Relaxed structures: YSc3InN5

One point defect at a time was put into YSc3InN5: Y-on-Sc antisite (site 2 of 3); H interstitial. The perfect cell has 30 atoms. Its lattice was held, and the atoms relaxed.

YSc3InN5 (R3m), relaxed in PBEsol (VASP):
{"group": "R3m", "cell": {"a": 3.255, "c": 39.486}, "sites": [["In", "3a", 0, 0, 0.7992], ["N", "3a", 0, 0, 0.098], ["N", "3a", 0, 0, 0.3032], ["N", "3a", 0, 0, 0.5003], ["N", "3a", 0, 0, 0.7012], ["N", "3a", 0, 0, 0.8971], ["Sc", "3a", 0, 0, 0.0023], ["Sc", "3a", 0, 0, 0.1979], ["Sc", "3a", 0, 0, 0.4004], ["Y", "3a", 0, 0, 0.6002]]}

A neutral Y-on-Sc antisite (site 2 of 3) in YSc3InN5 (R3m), 30-atom cell, relaxed in PBEsol (VASP):
30
Lattice="-4.8827 2.819 0 4.8827 2.819 0 -1.6276 -0.9397 -13.162" pbc="T T T"
N 0 0 -11.953
N -1.628 2.819 -11.953
N 1.627 2.819 -11.96
Y -1.628 0.939 -10.522
Y 1.628 0.941 -10.525
Y 0.001 3.758 -10.525
N -3.254 1.879 -9.102
N -0.001 1.879 -9.102
N 3.255 1.88 -9.102
Sc -4.88 2.818 -7.823
Sc -1.628 2.822 -7.823
Sc 1.625 2.818 -7.822
N -1.628 0.94 -6.594
N 1.628 0.94 -6.627
N 0 3.759 -6.627
In -3.263 1.884 -5.262
In 0.008 1.884 -5.262
In -1.628 4.689 -5.262
N -4.826 2.786 -3.915
N 1.571 2.786 -3.915
N -1.628 2.885 -3.915
Y -1.628 0.94 -2.68
Sc 1.628 0.94 -2.63
Sc 0 3.759 -2.63
N -3.299 1.905 -1.329
N 0.044 1.905 -1.328
N -1.628 4.648 -1.329
Sc -4.875 2.815 -0.057
Sc -1.627 2.827 -0.057
Sc 1.62 2.815 -0.057

A neutral H interstitial in YSc3InN5 (R3m), 30-atom cell, relaxed in PBEsol (VASP):
31
Lattice="-4.8827 2.819 0 4.8827 2.819 0 -1.6276 -0.9397 -13.162" pbc="T T T"
N 0.018 0.011 -11.999
N -1.621 2.823 -11.998
N 1.646 2.829 -11.999
Y -0.014 3.751 -10.657
Y -1.6 0.936 -10.587
Y 1.638 0.965 -10.587
N -3.214 1.903 -9.131
N 0.028 1.908 -9.087
N -1.589 4.708 -9.087
H -4.053 1.418 -8.726
Sc -0.044 0.128 -7.769
Sc 1.716 2.717 -7.769
Sc -1.535 2.872 -7.825
N -1.596 0.968 -6.595
N -3.215 3.772 -6.595
N 0.05 3.788 -6.623
In -3.227 1.896 -5.235
In 0.031 1.908 -5.197
In -1.587 4.711 -5.197
N 0.028 0.016 -3.896
N -1.602 2.834 -3.896
N 1.656 2.836 -3.896
Sc -1.608 0.955 -2.639
Sc -3.232 3.768 -2.639
Sc 0.028 3.775 -2.633
N -3.235 1.891 -1.396
N 0.022 1.89 -1.393
N 3.275 1.893 -1.393
Sc 0.011 0.015 -0.117
Sc -1.607 2.831 -0.11
Sc 1.646 2.822 -0.117
